Relaxed structures: YInAl2N4

In YInAl2N4, every Al atom was replaced by B or Ga. Each began in the structure of YInAl2N4, and the atoms and the lattice relaxed within its symmetry.

YInGa2N4 (P2/m), held on the lattice of YInAl2N4, relaxed in PBEsol (VASP):
{"group": "P2/m", "cell": {"a": 5.343, "b": 3.145, "c": 5.443, "beta": 108.73}, "sites": [["Ga", "1a", 0, 0, 0], ["Ga", "1e", 0.5, 0.5, 0], ["In", "1f", 0, 0.5, 0.5], ["N", "2m", 0.2541, 0, 0.7826], ["N", "2n", 0.2371, 0.5, 0.2279], ["Y", "1g", 0.5, 0, 0.5]]}
